Relaxed structures: GeS2

In GeS2, one Ge atom in 12 (site 1 of 2) was replaced by Mg or Ti. All runs used one cell of 36 atoms, in which the atoms and the lattice relaxed.

Mg substituting for Ge (site 1 of 2) in GeS2 (Fdd2), 1 in 12, spin-polarized, relaxed in r2SCAN (doubtful: the reference from which the result counts may be unsound):
36
Lattice="0 0 -7.1068 11.7269 -0.1289 0 -5.731 -11.518 0" pbc="T T T"
S 7.037 -6.315 -6.677
S -1.041 -5.332 -6.677
S 6.24 -9.81 -5.795
S -0.244 -1.837 -5.795
S 0.767 -8.629 -5.708
S 5.229 -3.017 -5.708
Ge -2.865 -5.759 -5.472
Ge -1.411 -8.967 -5.385
Ge 7.407 -2.68 -5.385
S -1.759 -11.042 -4.624
S 7.755 -0.605 -4.624
S -2.379 -7.446 -4.058
S 8.375 -4.201 -4.058
S 3.696 -8.82 -3.848
S 2.3 -2.827 -3.848
Ge 1.524 -8.428 -3.619
Ge 4.472 -3.219 -3.619
Ge 5.863 -0.064 -3.544
S 1.137 -6.357 -2.925
S 4.859 -5.29 -2.925
S 0.61 -9.876 -2.183
S 5.386 -1.771 -2.183
S 6.585 -8.927 -2.111
S -0.589 -2.72 -2.111
Ge 2.998 -5.823 -1.809
Ge 4.378 -8.972 -1.732
Ge 1.618 -2.675 -1.732
S 3.777 -10.76 -0.613
S 2.219 -0.887 -0.613
S 3.648 -7.375 -0.376
S 2.347 -4.272 -0.376
S -2.241 -8.87 -0.342
S 8.237 -2.777 -0.342
Mg 0 0 -0.332
Ge 7.326 -8.474 -0.039
Ge -1.33 -3.173 -0.039

Mg substituting for Ge (site 1 of 2) in GeS2 (Fdd2), 1 in 12, spin-polarized, relaxed in PBEsol (doubtful: the reference from which the result counts may be unsound):
36
Lattice="0 0 -6.9605 11.6526 -0.1663 0 -5.6559 -11.3314 0" pbc="T T T"
S 6.974 -6.228 -6.598
S -0.977 -5.27 -6.598
S 6.12 -9.748 -5.665
S -0.123 -1.75 -5.665
S 0.761 -8.509 -5.642
S 5.236 -2.989 -5.642
Ge -2.828 -5.666 -5.409
Ge -1.411 -8.864 -5.28
Ge 7.407 -2.634 -5.28
S -1.746 -10.941 -4.513
S 7.743 -0.557 -4.513
S -2.388 -7.344 -3.96
S 8.385 -4.154 -3.96
S 3.672 -8.686 -3.795
S 2.325 -2.812 -3.795
Ge 1.503 -8.28 -3.55
Ge 4.494 -3.218 -3.55
Ge 5.826 -0.083 -3.444
S 1.116 -6.211 -2.848
S 4.881 -5.287 -2.848
S 0.598 -9.696 -2.075
S 6.517 -8.991 -2.082
S -0.52 -2.506 -2.082
S 5.399 -1.801 -2.075
Ge 4.299 -8.923 -1.667
Ge 2.998 -5.749 -1.735
Ge 1.698 -2.575 -1.667
S 3.7 -10.708 -0.544
S 2.297 -0.79 -0.544
Mg 0 0 -0.531
S -2.248 -8.763 -0.382
S 8.245 -2.735 -0.382
S 3.653 -7.3 -0.289
S 2.344 -4.197 -0.289
Ge 7.244 -8.414 -0.018
Ge -1.247 -3.084 -0.018

Mg substituting for Ge (site 1 of 2) in GeS2 (Fdd2), 1 in 12, spin-polarized, relaxed in r2SCAN+rVV10:
36
Lattice="0 0 -6.8076 11.755 -0.1536 0 -5.7188 -11.366 0" pbc="T T T"
S 7.053 -6.234 -6.411
S -1.016 -5.285 -6.411
S 0.721 -8.518 -5.551
S 5.315 -3.002 -5.551
S 6.247 -9.753 -5.503
S -0.211 -1.767 -5.503
Ge -1.438 -8.875 -5.168
Ge -2.859 -5.683 -5.222
Ge 7.474 -2.644 -5.168
S -1.756 -10.951 -4.409
S 7.792 -0.568 -4.409
S 3.653 -8.701 -3.76
S -2.38 -7.368 -3.808
S 8.416 -4.152 -3.808
S 2.383 -2.819 -3.76
Ge 1.496 -8.297 -3.48
Ge 4.54 -3.223 -3.48
Ge 5.878 -0.077 -3.351
S 1.137 -6.224 -2.794
S 4.899 -5.295 -2.794
S 6.544 -8.909 -2.09
S -0.508 -2.61 -2.09
S 0.612 -9.722 -2.005
S 5.425 -1.797 -2.005
Ge 4.341 -8.91 -1.659
Ge 3.018 -5.76 -1.684
Ge 1.695 -2.61 -1.659
S 3.763 -10.715 -0.568
S 2.273 -0.805 -0.568
Mg 0 0 -0.458
S -2.292 -8.759 -0.408
S 8.328 -2.76 -0.408
S 3.66 -7.324 -0.261
S 2.376 -4.196 -0.261
Ge 7.313 -8.402 -0.038
Ge -1.277 -3.117 -0.038

Ti substituting for Ge (site 1 of 2) in GeS2 (Fdd2), 1 in 12, relaxed in r2SCAN (doubtful: the reference from which the result counts may be unsound):
36
Lattice="0 0 -7.214 11.6977 -0.1281 0 -5.7153 -11.2454 0" pbc="T T T"
Ge 7.403 -8.41 -7.128
Ge -1.42 -2.963 -7.128
S 6.985 -6.278 -6.67
S -1.003 -5.096 -6.67
S 6.571 -9.914 -5.763
S 0.829 -8.367 -5.803
S 5.154 -3.006 -5.803
S -0.589 -1.46 -5.763
Ge -1.34 -8.753 -5.481
Ge -2.858 -5.623 -5.513
Ge 7.322 -2.62 -5.481
S -1.736 -10.825 -4.779
S 7.719 -0.549 -4.779
S -2.324 -7.284 -4.106
S 8.306 -4.09 -4.106
S 3.763 -8.562 -3.925
S 2.219 -2.812 -3.925
Ge 1.577 -8.199 -3.714
Ge 4.405 -3.174 -3.714
Ge 5.849 -0.064 -3.656
S 1.139 -6.168 -2.937
S 4.844 -5.206 -2.937
S 0.591 -9.603 -2.299
S 5.392 -1.771 -2.299
S 6.574 -9.081 -1.915
S -0.592 -2.293 -1.915
Ge 4.32 -8.894 -1.787
Ge 2.991 -5.687 -1.804
Ge 1.663 -2.48 -1.787
S 3.773 -10.828 -0.98
S 2.209 -0.546 -0.98
S 3.617 -7.3 -0.401
S 2.366 -4.073 -0.401
S -2.118 -8.532 -0.339
S 8.1 -2.841 -0.339
Ti 0 0 -0.306

Ti substituting for Ge (site 1 of 2) in GeS2 (Fdd2), 1 in 12, relaxed in PBEsol (doubtful: the reference from which the result counts may be unsound):
36
Lattice="0 0 -7.1336 11.5843 -0.1527 0 -5.635 -11.1266 0" pbc="T T T"
Ge 7.312 -8.352 -6.998
Ge -1.363 -2.927 -6.998
S 6.884 -6.203 -6.605
S -0.935 -5.076 -6.605
S 0.833 -8.29 -5.78
S 5.117 -2.989 -5.78
S 6.497 -9.892 -5.667
S -0.548 -1.387 -5.667
Ge -2.817 -5.563 -5.465
Ge -1.331 -8.688 -5.421
Ge 7.281 -2.591 -5.421
S -1.734 -10.773 -4.749
S 7.684 -0.507 -4.749
S -2.319 -7.227 -4.037
S 8.269 -4.052 -4.037
S 3.745 -8.463 -3.903
S 2.204 -2.816 -3.903
Ge 1.558 -8.099 -3.685
Ge 4.392 -3.18 -3.685
Ge 5.792 -0.076 -3.631
S 1.105 -6.071 -2.9
S 4.844 -5.208 -2.9
S 0.56 -9.485 -2.259
S 5.39 -1.794 -2.259
S 6.496 -9.093 -1.861
S -0.547 -2.186 -1.861
Ge 4.241 -8.853 -1.759
Ge 2.975 -5.64 -1.771
Ge 1.708 -2.426 -1.759
S 3.705 -10.813 -0.999
S 2.245 -0.466 -0.999
S -2.102 -8.425 -0.359
S 8.051 -2.855 -0.359
Ti 0 0 -0.383
S 3.576 -7.257 -0.348
S 2.374 -4.022 -0.348

Ti substituting for Ge (site 1 of 2) in GeS2 (Fdd2), 1 in 12, relaxed in r2SCAN+rVV10:
36
Lattice="0 0 -6.8745 11.7349 -0.1273 0 -5.7333 -11.1564 0" pbc="T T T"
Ge 7.382 -8.324 -6.8
Ge -1.38 -2.96 -6.8
S 6.986 -6.191 -6.342
S -0.984 -5.093 -6.342
S 0.763 -8.296 -5.632
S 5.239 -2.988 -5.632
S 6.583 -9.822 -5.409
S -0.581 -1.462 -5.409
Ge -1.386 -8.696 -5.24
Ge -2.867 -5.578 -5.211
Ge 7.388 -2.588 -5.24
S -1.752 -10.777 -4.563
S 7.754 -0.507 -4.563
S 3.715 -8.48 -3.833
S -2.341 -7.251 -3.819
S 8.342 -4.033 -3.819
S 2.286 -2.803 -3.833
Ge 1.542 -8.113 -3.565
Ge 4.459 -3.17 -3.565
Ge 5.867 -0.064 -3.455
S 1.129 -6.08 -2.79
S 4.873 -5.204 -2.79
S 0.587 -9.503 -2.112
S 5.415 -1.781 -2.112
S 6.539 -9.006 -1.907
S -0.538 -2.278 -1.907
Ge 4.294 -8.839 -1.714
Ge 3.001 -5.642 -1.673
Ge 1.708 -2.444 -1.714
S 3.766 -10.785 -0.931
S 2.236 -0.499 -0.931
S -2.196 -8.445 -0.415
S 8.197 -2.839 -0.415
S 3.626 -7.265 -0.284
S 2.375 -4.019 -0.284
Ti 0 0 -0.287
